Relaxed structures: Zn3As2

In Zn3As2, every Zn atom was replaced by Mg, Sn or Hg. Each began in the structure of Zn3As2, and the atoms and the lattice relaxed within its symmetry.

Sn3As2 (Pn-3m), unstable to distortion according to a learned potential, relaxed in PBEsol (GPAW):
{"group": "Pn-3m", "origin": 2, "cell": {"a": 6.68}, "sites": [["As", "4b", 0, 0, 0], ["Sn", "6d", 0.25, 0.25, 0.75]]}

Sn3As2 (Pn-3m), held on the lattice of Zn3As2, relaxed in PBEsol (GPAW):
{"group": "Pn-3m", "origin": 2, "cell": {"a": 5.839}, "sites": [["As", "4b", 0, 0, 0], ["Sn", "6d", 0.25, 0.25, 0.75]]}
